Trigonal CaZnSeTe from first principles

CaZnSeTe was built from MgZnSeTe (P3m1; itself made from ZnSe by substitution) by replacing Mg by Ca.

How was it computed?
PBEsol: plane-wave DFT (VASP), gave the structure
G0W0@PBE: many-body GW (VASP), at the PBEsol geometry
LDA+SOC: plane-wave DFT (GPAW), at the PBEsol geometry

Computing times, on virtual CPUs of a shared AMD EPYC server
Method | k-points | One run
PBEsol (VASP) | 7×7×4 | not given
LDA+SOC (GPAW) | 7×7×4 | 2.7 min on 2 CPUs
GLLB-SC (GPAW) | 7×7×4 | 1.7 min on 2 CPUs
HSE06@PBE (GPAW) | 4×4×2 | 47 s on 2 CPUs
G0W0@PBE (VASP) | 3×3×2 | not given
One run is the wall time to compute the 4-atom cell from scratch, at fixed geometry with those k-points, plus any analysis of its bands, orbitals and charges, which differs between methods.

The G0W0@PBE gap is rough, as its k-mesh is coarse.

What does the calculation predict?
Property | Method and value
Band gap (eV) | PBEsol gives 1.43, G0W0@PBE gives 2.47, LDA+SOC gives 1.04
Formation energy (eV/atom) | PBEsol gives −1.009
Volume per atom (Å³) | PBEsol gives 31.54
Mean static permittivity | PBEsol gives 9.5
Harmonic-mean electron mass (m_e) | PBEsol gives 0.127, LDA+SOC gives 0.113

In PBEsol the gap is direct; the valence edge is mainly Te p; the conduction edge is mainly Zn s and Te s.

What is known of its stability?
At 0 K, PBEsol finds almost no stiffness against one strain.

Where are the atoms?
data_CaZnSeTe
_symmetry_space_group_name_H-M 'P3m1'
_symmetry_Int_Tables_number 156
_cell_length_a 4.471
_cell_length_b 4.471
_cell_length_c 7.288
_cell_angle_alpha 90
_cell_angle_beta 90
_cell_angle_gamma 120
loop_
_atom_site_label
_atom_site_fract_x
_atom_site_fract_y
_atom_site_fract_z
Ca1 0.6667 0.3333 0.4792
Zn1 0.3333 0.6667 0.0154
Se1 0.3333 0.6667 0.3509
Te1 0.6667 0.3333 0.9045

Ca has 3 Se at 2.75 and 1 Te at 3.10 Å; Zn has 1 Se at 2.45 and 3 Te at 2.70 Å.